Magnetic moments of Tb4Mn7Si6 (Im-3m)

The starting structure is that of Dy4Ir7Ge6 (Im-3m), with Dy replaced by Tb, Ir replaced by Mn, and Ge replaced by Si.

VASP relaxed the atoms and the lattice in PBE, with PBE PAW potentials (Si, Mn_pv, Tb_3), a 520 eV cutoff, Gaussian smearing of 0.1 eV and 5×5×5 k-points along the computed cell's own vectors. The spins are collinear and spin–orbit coupling is left out, so no moment has an orbital part. An atom's moment is the part within a sphere round it, so the atoms' moments needn't add up to the cell's. In a test, such moments on V to Ni lay typically 0.2 to 0.4 μB from measured ordered moments. In a test, a search of spin orders like the one below ended with antiparallel spins for three in four known antiferromagnets, and with parallel ones for seven in eight ferromagnets.

Computing times, on virtual CPUs of a shared Intel Xeon server
Method | k-points | Work | Runs | Total CPU time
PBE (VASP) | 5×5×5 | 1 cell of 17 atoms, relaxed | 7 | 95 min
A total includes any relaxation, mostly from another method's geometry, and further runs for band edges, spin states, other properties or references, whose cells and meshes can differ.

The 4f electrons of Tb are frozen in the core, as in Tb³⁺, so no computed moment includes theirs. By Hund's rules the free ion has 9 μB, from spin and orbit together, and a crystal's field can lower that. The PBE formation energy is against the pure elements, each relaxed by the same method, and has no fitted corrections. In a test on known compounds, such values lay typically 0.05 eV per atom from measured enthalpies, and over 0.18 in one case of ten. It doesn't show whether the crystal is stable against other compounds.

The crystal is cubic, Im-3m (No. 229), with a = 8.281 Å. These and the sites are of the conventional cell, and the computed one has 17 atoms.

Element | Site | Position | Spin moment in PBE, without the 4f electrons of Tb (μB)
Si | 12e | 0, 0, 0.3370 | −0.04
Mn | 12d | 0, 1/4, 1/2 | 2.36
Mn | 2a | 0, 0, 0 | −3.67
Tb | 8c | 1/4, 1/4, 1/4 | −0.17

Net spin moment of the 17-atom cell, without the 4f electrons of Tb: PBE gives 9.38 μB
Formation energy: PBE gives −0.410 eV/atom
Volume: PBE gives 16.70 Å³ per atom

In PBE the state given has antiparallel spins that don't cancel, and no gap or one of under 0.1 eV. Its spins started with sizes of 4 μB on Mn. The crystal was first relaxed from a start with parallel spins, and two other patterns of signs were then tried at that geometry. The lower lay 25 meV per atom of Mn below the first state, so it was relaxed in its turn and is the one given. The first had parallel spins, with a net moment of 16.64 μB for this cell. An order that wasn't tried may lie lower. The relaxation kept the symmetry of the atoms and their starting spins. Any distortions of under 0.02 Å were then averaged out.